RhNi2Cu2 (I4/mmm)

RhNi2Cu2 was derived from CoNi2Cu2 (I4/mmm; itself made from Cu by substitution) by replacing Co by Rh.

Quantum ESPRESSO relaxed the cell in PBEsol, with GBRV 1.5 ultrasoft PBEsol pseudopotentials, cutoffs of 45 Ry for the orbitals and 360 Ry for the density, and Gaussian smearing of 0.1 eV. A copy was also relaxed with the machine-learned potential PET-OMat-S.

Computing times, on virtual CPUs of a shared server
Method | k-points | One run
PBEsol (Quantum ESPRESSO) | 14×14×14 | 5.4 min on 16 CPUs
PET-OMat-S | n/a | under 1 s on 1 CPU
One run is the wall time to compute the 5-atom cell from scratch, at fixed geometry with those k-points, plus any analysis of its bands, orbitals and charges, which differs between methods.

The density of states is a broadened average over interpolated bands, and can be 20% or more from the value at the Fermi level itself. The spins were started parallel, and another order may lie lower.

Property | PBEsol | PET-OMat-S
Formation energy (eV/atom) | 0.095 | 0.088
Spin moment per atom (μB) | 0.29 | n/a
Volume per atom (Å³) | 11.48 | 11.94
Bulk modulus (GPa) | n/a | 181
Density of states at E_F (states/eV per atom) | 1.43 | n/a

It has no band gap in PBEsol, and the states at the Fermi level are mainly Ni d and Rh d.

At 0 K, PET-OMat-S finds no imaginary vibration in a supercell of 80 atoms. In PBEsol it is unstable against its elements.

The crystal is tetragonal (I4/mmm). Its primitive cell in JSON:
{"lattice_angstrom": [[0.0, -2.5502, 0.0], [-2.5502, 0.0, 0.0], [1.2751, -1.2751, -8.8292]], "species": ["Rh", "Ni", "Ni", "Cu", "Cu"], "fractional": [[0.0, 0.0, 0.0], [0.7951, 0.2049, 0.4099], [0.2049, 0.7951, 0.5901], [0.6076, 0.3924, 0.7848], [0.3924, 0.6076, 0.2152]]}